Relaxed structures: ZrTi4N5

In ZrTi4N5, every Ti atom was replaced by V or Hf. Each began in the structure of ZrTi4N5, and the atoms and the lattice relaxed within its symmetry.

ZrV4N5 (Immm), unstable to distortion according to a learned potential, relaxed in PBEsol (VASP):
{"group": "Immm", "cell": {"a": 2.961, "b": 4.202, "c": 14.827}, "sites": [["N", "2d", 0, 0.5, 0], ["N", "4j", 0, 0.5, 0.202], ["N", "4j", 0, 0.5, 0.3908], ["V", "4i", 0, 0, 0.2016], ["V", "4i", 0, 0, 0.389], ["Zr", "2a", 0, 0, 0]]}

ZrV4N5 (Immm), held on the lattice of ZrTi4N5, relaxed in r2SCAN (VASP):
{"group": "Immm", "cell": {"a": 3.049, "b": 4.33, "c": 15.288}, "sites": [["N", "2d", 0, 0.5, 0], ["N", "4j", 0, 0.5, 0.203], ["N", "4j", 0, 0.5, 0.3925], ["V", "4i", 0, 0, 0.1991], ["V", "4i", 0, 0, 0.3853], ["Zr", "2a", 0, 0, 0]]}

ZrV4N5 (Immm), held on the lattice of ZrTi4N5, relaxed in PBEsol (VASP):
{"group": "Immm", "cell": {"a": 3.024, "b": 4.297, "c": 15.171}, "sites": [["N", "2d", 0, 0.5, 0], ["N", "4j", 0, 0.5, 0.2026], ["N", "4j", 0, 0.5, 0.3915], ["V", "4i", 0, 0, 0.2001], ["V", "4i", 0, 0, 0.3862], ["Zr", "2a", 0, 0, 0]]}
